Relaxed structures: Hf4ZrN5

One point defect at a time was put into Hf4ZrN5: N vacancy (site 2 of 3); Hf vacancy (site 1 of 2). The perfect cell has 40 atoms. Its lattice was held, and the atoms relaxed.

A neutral N vacancy (site 2 of 3) in Hf4ZrN5 (R-3m), 40-atom cell, relaxed in PBEsol (VASP):
{"group": "R-3m", "cell": {"a": 6.36, "c": 39.121}, "sites": [["Hf", "6c", 0, 0, 0.1994], ["Hf", "6c", 0, 0, 0.4002], ["Hf", "18h", 0.0013, 0.5007, 0.4005], ["Hf", "18h", 0.0053, 0.5027, 0.7999], ["N", "6c", 0, 0, 0.1005], ["N", "6c", 0, 0, 0.2983], ["N", "9d", 0, 0.5, 0.5], ["N", "18h", 0.0003, 0.5002, 0.7017], ["N", "18h", 0.0007, 0.5003, 0.8999], ["Zr", "3a", 0, 0, 0], ["Zr", "9e", 0, 0.5, 0]]}

A neutral Hf vacancy (site 1 of 2) in Hf4ZrN5 (R-3m), 40-atom cell, relaxed in PBEsol (VASP):
{"group": "R3m", "cell": {"a": 6.36, "c": 39.121}, "sites": [["Hf", "3a", 0, 0, 0.1997], ["Hf", "3a", 0, 0, 0.6], ["Hf", "3a", 0, 0, 0.8017], ["Hf", "9b", 0.0012, 0.5006, 0.1995], ["Hf", "9b", 0.1671, 0.3342, 0.9333], ["Hf", "9b", 0.1672, 0.3345, 0.7334], ["Hf", "9b", 0.1696, 0.3392, 0.132], ["N", "3a", 0, 0, 0.1], ["N", "3a", 0, 0, 0.2989], ["N", "3a", 0, 0, 0.4996], ["N", "3a", 0, 0, 0.7018], ["N", "3a", 0, 0, 0.8998], ["N", "9b", 0.0001, 0.5, 0.8997], ["N", "9b", 0.0033, 0.5017, 0.299], ["N", "9b", 0.0145, 0.5073, 0.7003], ["N", "9b", 0.1684, 0.3369, 0.8329], ["N", "9b", 0.1738, 0.3475, 0.4349], ["Zr", "3a", 0, 0, 0.9982], ["Zr", "9b", 0.0057, 0.5028, 0.0016]]}
